Crystal record: Zr3Pd2Ni2Bi2Sb2 (Pm)

Zr3Pd2Ni2Bi2Sb2 was derived from Zr3Pd2Ni2Bi4 (Pm) by replacing 50% of the Bi by Sb in an ordered pattern.

We optimised the atoms and lattice with plane-wave r2SCAN in VASP, keeping the symmetry. We then ran the hybrid HSE06 (VASP) on the result. For comparison we relaxed it with PBEsol (VASP) and the machine-learned potential PET-OMat-S.

Computing times, on virtual CPUs of a shared Intel Xeon server
Method | k-points | One run
r2SCAN (VASP) | 4×7×4 | not given
r2SCAN (GPAW) | 4×7×4 | 8.8 min on 8 CPUs
PBEsol (VASP) | 4×7×4 | not given
TM (VASP) | 4×7×4 | not given
HSE06 (VASP) | 6×8×6 | not given
PET-OMat-S | n/a | under 1 s on 1 CPU
One run is the wall time to compute the 11-atom cell from scratch, at fixed geometry with those k-points, plus any analysis of its bands, orbitals and charges, which differs between methods. HSE06 (VASP) takes its exact exchange from every second k-point along each axis.

The properties listed below are for a state with no moment on Ni. HSE06 tends to make a metal's bands too wide and its moments too large, so a GGA is often nearer to measurement. The density of states is a broadened average over interpolated bands, and can be 20% or more from the value at the Fermi level itself.

The crystal is monoclinic (Pm). Its primitive cell in POSCAR format:
Zr3Pd2Ni2Bi2Sb2
1.0
7.089 0 0.0564
0 4.2397 0
-0.296 0 7.6459
Ni Zr Pd Bi Sb
2 3 2 2 2
Direct
0.639 0 0.3137
0.4341 0.5 0.1977
0.0072 0 0.0218
0.5455 0 0.9765
0.5035 0.5 0.5483
0.2365 0 0.6857
0.7734 0.5 0.8415
0.8299 0 0.6223
0.2592 0 0.3358
0.7918 0.5 0.1981
0.2604 0.5 0.8901

Method | Formation energy (eV/atom) | Volume per atom (Å³) | Bulk modulus (GPa) | Density of states within 0.4 eV of E_F (states/eV per atom)
r2SCAN | −0.550 | 20.90 | n/a | 0.43
HSE06 | n/a | n/a | n/a | 0.30
PBEsol | −0.539 | 20.27 | n/a | 0.49
PET-OMat-S | −0.488 | 21.17 | 91 | n/a

It has no band gap in r2SCAN, and the states at the Fermi level are mainly Zr d and Ni d. It has none in HSE06 either.

At 0 K, PET-OMat-S finds no imaginary vibration in a supercell of 22 atoms.